Relaxed structures: Ti3Fe2Pd

In Ti3Fe2Pd, a fraction x of the Ti atoms was replaced by Nb. Every composition used one cell of 12 atoms with 6 of these sites, and the atoms and the lattice relaxed.

Ti3Fe2Pd (P4/mmm), relaxed in GAM (VASP):
{"group": "P4/mmm", "cell": {"a": 2.913, "c": 9.839}, "sites": [["Fe", "2h", 0.5, 0.5, 0.1525], ["Pd", "1d", 0.5, 0.5, 0.5], ["Ti", "1a", 0, 0, 0], ["Ti", "2g", 0, 0, 0.3048]]}

Ti3Fe2Pd (P4/mmm), relaxed in HSE06 (our DFT code):
{"group": "P4/mmm", "cell": {"a": 2.891, "c": 9.752}, "sites": [["Fe", "2h", 0.5, 0.5, 0.1531], ["Pd", "1d", 0.5, 0.5, 0.5], ["Ti", "1a", 0, 0, 0], ["Ti", "2g", 0, 0, 0.3046]]}

Ti3Fe2Pd (P4/mmm), relaxed in HSEsol (our DFT code):
{"group": "P4/mmm", "cell": {"a": 2.863, "c": 9.674}, "sites": [["Fe", "2h", 0.5, 0.5, 0.1531], ["Pd", "1d", 0.5, 0.5, 0.5], ["Ti", "1a", 0, 0, 0], ["Ti", "2g", 0, 0, 0.3046]]}

Ti2NbFe2Pd (I4/mmm), relaxed in PBEsol (our DFT code):
{"group": "I4/mmm", "cell": {"a": 4.04, "c": 20.112}, "sites": [["Fe", "8g", 0, 0.5, 0.0732], ["Nb", "4e", 0, 0, 0.1514], ["Pd", "4d", 0, 0.5, 0.25], ["Ti", "2a", 0, 0, 0], ["Ti", "2b", 0, 0, 0.5], ["Ti", "4e", 0, 0, 0.3484]]}

Ti2NbFe2Pd (I4/mmm), relaxed in GAM (VASP):
{"group": "I4/mmm", "cell": {"a": 4.102, "c": 20.304}, "sites": [["Fe", "8g", 0, 0.5, 0.0729], ["Nb", "4e", 0, 0, 0.151], ["Pd", "4d", 0, 0.5, 0.25], ["Ti", "2a", 0, 0, 0], ["Ti", "2b", 0, 0, 0.5], ["Ti", "4e", 0, 0, 0.349]]}

Ti2NbFe2Pd (I4/mmm), relaxed in HSE06 (our DFT code):
{"group": "I4/mmm", "cell": {"a": 4.06, "c": 20.208}, "sites": [["Fe", "8g", 0, 0.5, 0.0731], ["Nb", "4e", 0, 0, 0.1514], ["Pd", "4d", 0, 0.5, 0.25], ["Ti", "2a", 0, 0, 0], ["Ti", "2b", 0, 0, 0.5], ["Ti", "4e", 0, 0, 0.3498]]}

TiNb2Fe2Pd (I4mm), relaxed in PBEsol (our DFT code):
{"group": "I4mm", "cell": {"a": 4.05, "c": 20.576}, "sites": [["Fe", "4b", 0, 0.5, 0.0739], ["Fe", "4b", 0, 0.5, 0.4302], ["Nb", "2a", 0, 0, 0.0014], ["Nb", "2a", 0, 0, 0.3457], ["Nb", "2a", 0, 0, 0.6515], ["Nb", "2a", 0, 0, 0.8458], ["Pd", "4b", 0, 0.5, 0.2471], ["Ti", "2a", 0, 0, 0.1533], ["Ti", "2a", 0, 0, 0.4999]]}

TiNb2Fe2Pd (I4mm), relaxed in GAM (VASP):
{"group": "I4mm", "cell": {"a": 4.118, "c": 20.699}, "sites": [["Fe", "4b", 0, 0.5, 0.0738], ["Fe", "4b", 0, 0.5, 0.4301], ["Nb", "2a", 0, 0, 0.0012], ["Nb", "2a", 0, 0, 0.3465], ["Nb", "2a", 0, 0, 0.6513], ["Nb", "2a", 0, 0, 0.8464], ["Pd", "4b", 0, 0.5, 0.2471], ["Ti", "2a", 0, 0, 0.1522], ["Ti", "2a", 0, 0, 0.5002]]}

TiNb2Fe2Pd (I4mm), relaxed in HSE06 (our DFT code):
{"group": "I4mm", "cell": {"a": 4.068, "c": 20.672}, "sites": [["Fe", "4b", 0, 0.5, 0.0742], ["Fe", "4b", 0, 0.5, 0.4314], ["Nb", "2a", 0, 0, 0.0015], ["Nb", "2a", 0, 0, 0.346], ["Nb", "2a", 0, 0, 0.651], ["Nb", "2a", 0, 0, 0.8462], ["Pd", "4b", 0, 0.5, 0.2461], ["Ti", "2a", 0, 0, 0.1517], ["Ti", "2a", 0, 0, 0.5]]}

TiNb2Fe2Pd (I4mm), relaxed in HSEsol (our DFT code):
{"group": "I4mm", "cell": {"a": 4.032, "c": 20.516}, "sites": [["Fe", "4b", 0, 0.5, 0.0741], ["Fe", "4b", 0, 0.5, 0.4314], ["Nb", "2a", 0, 0, 0.0015], ["Nb", "2a", 0, 0, 0.346], ["Nb", "2a", 0, 0, 0.6511], ["Nb", "2a", 0, 0, 0.8462], ["Pd", "4b", 0, 0.5, 0.2463], ["Ti", "2a", 0, 0, 0.1517], ["Ti", "2a", 0, 0, 0.5]]}

TiNb5Fe4Pd2 (I4/mmm), relaxed in PBEsol (our DFT code):
{"group": "I4/mmm", "cell": {"a": 4.04, "c": 20.886}, "sites": [["Fe", "8g", 0, 0.5, 0.0702], ["Nb", "2a", 0, 0, 0], ["Nb", "4e", 0, 0, 0.1536], ["Nb", "4e", 0, 0, 0.3472], ["Pd", "4d", 0, 0.5, 0.25], ["Ti", "2b", 0, 0, 0.5]]}

TiNb5Fe4Pd2 (I4/mmm), relaxed in GAM (VASP):
{"group": "I4/mmm", "cell": {"a": 4.103, "c": 21.048}, "sites": [["Fe", "8g", 0, 0.5, 0.0702], ["Nb", "2a", 0, 0, 0], ["Nb", "4e", 0, 0, 0.1529], ["Nb", "4e", 0, 0, 0.3479], ["Pd", "4d", 0, 0.5, 0.25], ["Ti", "2b", 0, 0, 0.5]]}

TiNb5Fe4Pd2 (I4/mmm), relaxed in HSE06 (our DFT code):
{"group": "I4/mmm", "cell": {"a": 4.053, "c": 21.004}, "sites": [["Fe", "8g", 0, 0.5, 0.0696], ["Nb", "2a", 0, 0, 0], ["Nb", "4e", 0, 0, 0.1534], ["Nb", "4e", 0, 0, 0.3481], ["Pd", "4d", 0, 0.5, 0.25], ["Ti", "2b", 0, 0, 0.5]]}

Nb3Fe2Pd (P4/mmm), spin-polarized, relaxed in r2SCAN (our DFT code) (doubtful: the cells may be in different spin or electronic states, so their differences needn't come from the stated change):
{"group": "P4/mmm", "cell": {"a": 2.96, "c": 10.4}, "sites": [["Fe", "2h", 0.5, 0.5, 0.1541], ["Nb", "1a", 0, 0, 0], ["Nb", "2g", 0, 0, 0.3105], ["Pd", "1d", 0.5, 0.5, 0.5]]}

Nb3Fe2Pd (P4/mmm), spin-polarized, relaxed in PBEsol (our DFT code):
{"group": "P4/mmm", "cell": {"a": 2.873, "c": 10.52}, "sites": [["Fe", "2h", 0.5, 0.5, 0.1427], ["Nb", "1a", 0, 0, 0], ["Nb", "2g", 0, 0, 0.3093], ["Pd", "1d", 0.5, 0.5, 0.5]]}

Nb3Fe2Pd (P4/mmm), spin-polarized, relaxed in GAM (VASP) (doubtful):
{"group": "P4/mmm", "cell": {"a": 2.968, "c": 10.625}, "sites": [["Fe", "2h", 0.5, 0.5, 0.1537], ["Nb", "1a", 0, 0, 0], ["Nb", "2g", 0, 0, 0.3121], ["Pd", "1d", 0.5, 0.5, 0.5]]}

Nb3Fe2Pd (P4/mmm), spin-polarized, relaxed in HSE06 (our DFT code) (doubtful):
{"group": "P4/mmm", "cell": {"a": 2.979, "c": 10.594}, "sites": [["Fe", "2h", 0.5, 0.5, 0.1556], ["Nb", "1a", 0, 0, 0], ["Nb", "2g", 0, 0, 0.3181], ["Pd", "1d", 0.5, 0.5, 0.5]]}

Nb3Fe2Pd (P4/mmm), spin-polarized, relaxed in HSEsol (our DFT code) (doubtful):
{"group": "P4/mmm", "cell": {"a": 2.943, "c": 10.535}, "sites": [["Fe", "2h", 0.5, 0.5, 0.1555], ["Nb", "1a", 0, 0, 0], ["Nb", "2g", 0, 0, 0.3174], ["Pd", "1d", 0.5, 0.5, 0.5]]}
